KFeZr2O6 (P4/mmm)

This crystal was built from KScZr2O6 (P4/mmm; itself made from BaTaO3 by substitution) by replacing Sc by La, then replacing La by Fe.

Method
PBEsol: plane-wave DFT (VASP), gave the structure
CHGNet 0.3.0: machine-learned potential, relaxed for itself

Computing times, on virtual CPUs of a shared server
Method | k-points | One run
PBEsol (VASP) | 8×8×4 | 3.3 min on 4 CPUs
CHGNet 0.3.0 | n/a | under 1 s on 1 CPU
One run is the wall time to compute the 10-atom cell from scratch, at fixed geometry with those k-points, plus any analysis of its bands, orbitals and charges, which differs between methods.

A machine-learned potential finds that this structure, once disturbed, distorts and gains at least 279 meV per atom. PBEsol often misses the gap of magnetic compounds like this one. The density of states is a broadened average over interpolated bands, and can be 20% or more from the value at the Fermi level itself. The spins were started parallel, and another order may lie lower.

Structure
The crystal is tetragonal (P4/mmm). Its primitive cell in extended XYZ format, in Å:
10
Lattice="4.0469 0 0 0 4.0469 0 0 0 8.2091" pbc="T T T"
O 2.023 2.023 0
O 0 2.023 1.666
O 2.023 0 1.666
O 2.023 2.023 4.105
O 0 2.023 6.544
O 2.023 0 6.544
K 0 0 4.105
Fe 0 0 0
Zr 2.023 2.023 2.025
Zr 2.023 2.023 6.184

Stability
At 0 K, CHGNet 0.3.0 finds it unstable, with imaginary vibration at the zone centre (down to 389i cm⁻¹).

Properties
Method | Formation energy (eV/atom) | Spin moment per atom (μB) | Volume per atom (Å³) | Density of states at E_F (states/eV per atom)
PBEsol | −2.226 | 0.50 | 13.44 | 0.25
CHGNet 0.3.0 | n/a | n/a | 13.83 | n/a

It has no band gap in PBEsol, and the states at the Fermi level are mainly Fe d and O p.